Trigonal Ru4PtNi from first principles

Ru4PtNi was built from Ru4RhNi (P3m1; itself made from Ru by substitution) by replacing Rh by Pt.

How was it computed?
Structure relaxed by r2SCAN in our DFT code. Relaxed separately: the hybrid HSE06 (our DFT code) and the machine-learned potential PET-OMat-S.

Computing times, on virtual CPUs of a shared AMD EPYC server
Method | k-points | One run
r2SCAN (our DFT code) | 16×16×3 | 86 s on 1 CPU
r2SCAN (VASP) | 16×16×3 | not given
v2-sregTM (VASP) | 16×16×3 | not given
r2SCAN+rVV10 (our DFT code) | 16×16×3 | 50 s on 1 CPU
HSE06 (our DFT code) | 13×13×3 | 66 s on 6 CPUs
PET-OMat-S | n/a | under 1 s on 1 CPU
One run is the wall time to compute the 6-atom cell from scratch, at fixed geometry with those k-points, plus any analysis of its bands, orbitals and charges, which differs between methods.

The properties listed below are for a state with no moment on Ni. HSE06 tends to make a metal's bands too wide and its moments too large, so a GGA is often nearer to measurement. The density of states is a broadened average over interpolated bands, and can be 20% or more from the value at the Fermi level itself.

Where are the atoms?
Trigonal, P3m1 (No. 156), with a = 2.698 Å, c = 12.764 Å
Ni 1b (1/3, 2/3, 0.4184)
Ru 1c (2/3, 1/3, 0.2639), 1c (2/3, 1/3, 0.5799), 1b (1/3, 2/3, 0.7435), 1c (2/3, 1/3, 0.9067)
Pt 1b (1/3, 2/3, 0.0875)

What does the calculation predict?
Property | Method and value
Formation energy (eV/atom) | r2SCAN gives 0.093, HSE06 gives 0.140, PET-OMat-S gives 0.078
Volume per atom (Å³) | r2SCAN gives 13.41, HSE06 gives 13.19, PET-OMat-S gives 13.69
Bulk modulus (GPa) | PET-OMat-S gives 267
Density of states at E_F (states/eV per atom) | r2SCAN gives 0.95, HSE06 gives 0.67

It has no band gap in r2SCAN, and the states at the Fermi level are mainly Ru d. It has none in HSE06 either.

What is known of its stability?
At 0 K, PET-OMat-S finds no imaginary vibration at the zone centre. In r2SCAN it is unstable against its elements.